Relaxed structures: Ni7Zn3

Films of Ni7Zn3 with (010) faces were cut to different thicknesses. Each has the bulk's composition, and bare surfaces. The in-plane lattice was held at the bulk's, and all atoms relaxed.

The (010) surface of Ni7Zn3 (C2/m), 3.6 Å film, spin-polarized, relaxed in PBEsol:
20
Lattice="12.5049 -0.0001 0 -0.7697 4.909 0 0 0 14.792" pbc="T T F"
Zn 6.252 0 6.097
Zn 3.412 2.28 6.116
Zn 8.323 2.629 6.116
Ni 5.868 2.454 6.402
Ni 9.002 0.231 6.594
Ni 2.733 4.678 6.594
Ni 1.192 1.195 6.798
Ni 11.162 1.311 6.845
Ni 0.573 3.598 6.845
Ni 10.543 3.714 6.798
Ni 7.21 1.143 7.947
Ni 4.525 3.766 7.947
Ni 4.676 1.259 7.994
Ni 7.059 3.649 7.994
Ni 9.371 2.224 8.198
Ni 2.364 2.685 8.198
Ni 0 0 8.39
Zn 2.455 0.174 8.676
Zn -0.385 2.454 8.695
Zn 9.28 4.734 8.676

The (010) surface of Ni7Zn3 (C2/m), 3.6 Å film, spin-polarized, relaxed in r2SCAN (doubtful):
20
Lattice="12.5371 0.0067 0 -0.769 4.9289 0 0 0 14.792" pbc="T T F"
Zn 6.269 0.003 6.109
Zn 3.422 2.308 6.102
Zn 8.346 2.627 6.102
Ni 5.884 2.468 6.457
Ni 9.034 0.196 6.568
Ni 2.734 4.74 6.568
Ni 1.212 1.214 6.769
Ni 10.556 3.722 6.769
Ni 11.153 1.301 6.855
Ni 0.616 3.635 6.855
Ni 7.269 1.174 7.937
Ni 4.499 3.762 7.937
Ni 4.672 1.254 8.023
Ni 7.096 3.682 8.023
Ni 9.387 2.279 8.224
Ni 2.381 2.657 8.224
Ni 0 0 8.335
Zn 2.462 0.16 8.69
Zn -0.385 2.464 8.683
Zn 9.306 4.776 8.69

The (010) surface of Ni7Zn3 (C2/m), 5.4 Å film, spin-polarized, relaxed in PBEsol:
30
Lattice="12.5049 -0.0001 0 -0.7697 4.909 0 0 0 16.584" pbc="T T F"
Zn 3.446 2.099 6.42
Zn 8.289 2.81 6.42
Zn 6.252 0 6.469
Ni 0.995 1.486 6.55
Ni 10.74 3.423 6.55
Ni 8.733 0.385 6.59
Ni 11.116 0.973 6.564
Ni 0.62 3.936 6.564
Ni 3.002 4.524 6.59
Ni 5.868 2.454 6.668
Ni 0 0 8.292
Zn 2.376 0.551 8.292
Ni 4.83 1.022 8.292
Ni 7.312 1.398 8.292
Ni 9.709 1.89 8.292
Zn -0.385 2.454 8.292
Ni 2.026 3.019 8.292
Ni 4.423 3.511 8.292
Ni 6.905 3.887 8.292
Zn 9.359 4.358 8.292
Ni 5.868 2.454 9.916
Ni 8.733 0.385 9.994
Ni 11.116 0.973 10.02
Ni 0.995 1.486 10.034
Ni 10.74 3.423 10.034
Ni 0.62 3.936 10.02
Ni 3.002 4.524 9.994
Zn 6.252 0 10.115
Zn 3.446 2.099 10.164
Zn 8.289 2.81 10.164

The (010) surface of Ni7Zn3 (C2/m), 5.4 Å film, spin-polarized, relaxed in r2SCAN (doubtful):
30
Lattice="12.5371 0.0067 0 -0.769 4.9289 0 0 0 16.584" pbc="T T F"
Zn 3.459 2.108 6.413
Zn 8.309 2.827 6.413
Zn 6.269 0.003 6.468
Ni 11.144 0.998 6.54
Ni 0.998 1.468 6.544
Ni 10.77 3.468 6.544
Ni 0.624 3.938 6.54
Ni 8.755 0.394 6.593
Ni 3.013 4.541 6.593
Ni 5.884 2.468 6.655
Ni 0 0 8.292
Zn 2.393 0.551 8.292
Ni 4.847 1.036 8.292
Ni 7.327 1.411 8.292
Ni 9.73 1.91 8.292
Zn -0.385 2.464 8.292
Ni 2.038 3.026 8.292
Ni 4.441 3.525 8.292
Ni 6.921 3.9 8.292
Zn 9.375 4.385 8.292
Ni 5.884 2.468 9.929
Ni 8.755 0.394 9.991
Ni 11.144 0.998 10.044
Ni 0.998 1.468 10.04
Ni 10.77 3.468 10.04
Ni 0.624 3.938 10.044
Ni 3.013 4.541 9.991
Zn 6.269 0.003 10.116
Zn 3.459 2.108 10.171
Zn 8.309 2.827 10.171

The (010) surface of Ni7Zn3 (C2/m), 7.2 Å film, spin-polarized, relaxed in PBEsol:
40
Lattice="12.5049 -0.0001 0 -0.7697 4.909 0 0 0 18.376" pbc="T T F"
Zn 6.252 0 6.427
Zn 3.437 2.035 6.4
Zn 8.298 2.874 6.4
Ni 8.739 0.445 6.586
Ni 11.123 1.022 6.605
Ni 0.994 1.443 6.605
Ni 5.868 2.454 6.619
Ni 10.741 3.466 6.605
Ni 0.612 3.887 6.605
Ni 2.996 4.464 6.586
Ni 4.839 0.999 8.239
Ni 7.294 1.441 8.239
Ni 4.441 3.468 8.239
Ni 6.896 3.91 8.239
Ni 0 0 8.335
Zn 2.388 0.456 8.333
Ni 9.691 1.965 8.275
Ni 2.044 2.944 8.275
Zn 9.348 4.453 8.333
Zn -0.385 2.454 8.375
Zn 6.252 0 10.001
Zn 3.48 1.998 10.043
Ni 5.868 2.454 10.041
Zn 8.255 2.911 10.043
Ni 8.681 0.49 10.101
Ni 11.078 1.013 10.137
Ni 1.029 1.456 10.137
Ni 10.706 3.453 10.137
Ni 0.657 3.895 10.137
Ni 3.054 4.419 10.101
Ni 0 0 11.757
Ni 4.874 1.012 11.771
Ni 7.25 1.432 11.771
Ni 9.634 2.01 11.79
Ni 2.102 2.899 11.79
Ni 4.485 3.477 11.771
Ni 6.861 3.897 11.771
Zn -0.385 2.454 11.949
Zn 2.431 0.42 11.976
Zn 9.305 4.489 11.976

The (010) surface of Ni7Zn3 (C2/m), 7.2 Å film, spin-polarized, relaxed in r2SCAN (doubtful):
40
Lattice="12.5371 0.0067 0 -0.769 4.9289 0 0 0 18.376" pbc="T T F"
Zn 6.269 0.003 6.422
Zn 3.449 2.047 6.4
Zn 8.319 2.888 6.4
Ni 8.769 0.449 6.578
Ni 11.148 1.047 6.577
Ni 0.996 1.414 6.578
Ni 5.884 2.468 6.606
Ni 10.772 3.522 6.578
Ni 0.62 3.889 6.577
Ni 2.999 4.486 6.578
Ni 4.855 1.002 8.239
Ni 7.304 1.452 8.239
Ni 4.464 3.484 8.239
Ni 6.913 3.933 8.239
Ni 0 0 8.312
Zn 2.397 0.46 8.336
Ni 9.72 1.973 8.266
Ni 2.048 2.962 8.266
Zn 9.371 4.476 8.336
Zn -0.385 2.464 8.37
Zn 6.269 0.003 10.006
Zn 3.487 2.008 10.04
Zn 8.281 2.928 10.04
Ni 8.701 0.501 10.11
Ni 11.117 1.023 10.137
Ni 1.029 1.466 10.137
Ni 5.884 2.468 10.064
Ni 10.739 3.47 10.137
Ni 0.651 3.913 10.137
Ni 3.067 4.434 10.11
Ni 0 0 11.77
Ni 4.888 1.054 11.798
Ni 7.273 1.428 11.799
Ni 9.652 2.025 11.799
Ni 2.116 2.91 11.799
Ni 4.495 3.508 11.799
Ni 6.88 3.882 11.798
Zn 2.435 0.42 11.976
Zn -0.385 2.464 11.954
Zn 9.334 4.515 11.976
